Relaxed structures: SmMn2Ge2

In SmMn2Ge2, every Ge atom was replaced by Ga, Sn or Pb. Each began in the structure of SmMn2Ge2, and the atoms and the lattice relaxed within its symmetry.

SmMn2Ge2 (I4/mmm), spin-polarized, relaxed in PBEsol (our DFT code):
{"group": "I4/mmm", "cell": {"a": 3.931, "c": 10.869}, "sites": [["Ge", "4e", 0, 0, 0.3766], ["Mn", "4d", 0, 0.5, 0.25], ["Sm", "2a", 0, 0, 0]]}

SmMn2Ge2 (I4/mmm), spin-polarized, relaxed in r2SCAN (VASP) (doubtful):
{"group": "I4/mmm", "cell": {"a": 4.233, "c": 11.027}, "sites": [["Ge", "4e", 0, 0, 0.3814], ["Mn", "4d", 0, 0.5, 0.25], ["Sm", "2a", 0, 0, 0]]}

SmMn2Ga2 (I4/mmm), spin-polarized, not the ground state, relaxed in r2SCAN (VASP):
{"group": "I4/mmm", "cell": {"a": 4.26, "c": 11.109}, "sites": [["Ga", "4e", 0, 0, 0.3835], ["Mn", "4d", 0, 0.5, 0.25], ["Sm", "2a", 0, 0, 0]]}

SmMn2Sn2 (I4/mmm), spin-polarized, not the ground state, relaxed in r2SCAN (VASP):
{"group": "I4/mmm", "cell": {"a": 4.488, "c": 11.974}, "sites": [["Mn", "4d", 0, 0.5, 0.25], ["Sm", "2a", 0, 0, 0], ["Sn", "4e", 0, 0, 0.3794]]}

SmMn2Sn2 (I4/mmm), held on the lattice of SmMn2Ge2, spin-polarized, relaxed in PBEsol (our DFT code):
{"group": "I4/mmm", "cell": {"a": 3.931, "c": 10.869}, "sites": [["Mn", "4d", 0, 0.5, 0.25], ["Sm", "2a", 0, 0, 0], ["Sn", "4e", 0, 0, 0.3807]]}

SmMn2Sn2 (I4/mmm), held on the lattice of SmMn2Ge2, spin-polarized, relaxed in r2SCAN (VASP) (doubtful):
{"group": "I4/mmm", "cell": {"a": 4.223, "c": 11.009}, "sites": [["Mn", "4d", 0, 0.5, 0.25], ["Sm", "2a", 0, 0, 0], ["Sn", "4e", 0, 0, 0.3797]]}
